Relaxed structures: ScSe

The crystal structure of ScSe was changed from P-3m1 to wurtzite, rocksalt or zinc blende. The composition was held, and the atoms and the lattice relaxed within each structure's symmetry.

ScSe (P63mc), unstable to distortion according to a learned potential, relaxed in PBE+D3(BJ) (VASP):
{"group": "P6_3mc", "cell": {"a": 3.943, "c": 7.732}, "sites": [["Sc", "2b", "1/3", "2/3", 0.0203], ["Se", "2b", "1/3", "2/3", 0.3557]]}

ScSe (Fm-3m), relaxed in PBE+D3(BJ) (VASP):
{"group": "Fm-3m", "cell": {"a": 5.404}, "sites": [["Sc", "4a", 0, 0, 0], ["Se", "4b", 0, 0, 0.5]]}

ScSe (F-43m), relaxed in PBE+D3(BJ) (VASP):
{"group": "F-43m", "cell": {"a": 5.977}, "sites": [["Sc", "4a", 0, 0, 0], ["Se", "4d", 0.25, 0.25, 0.75]]}
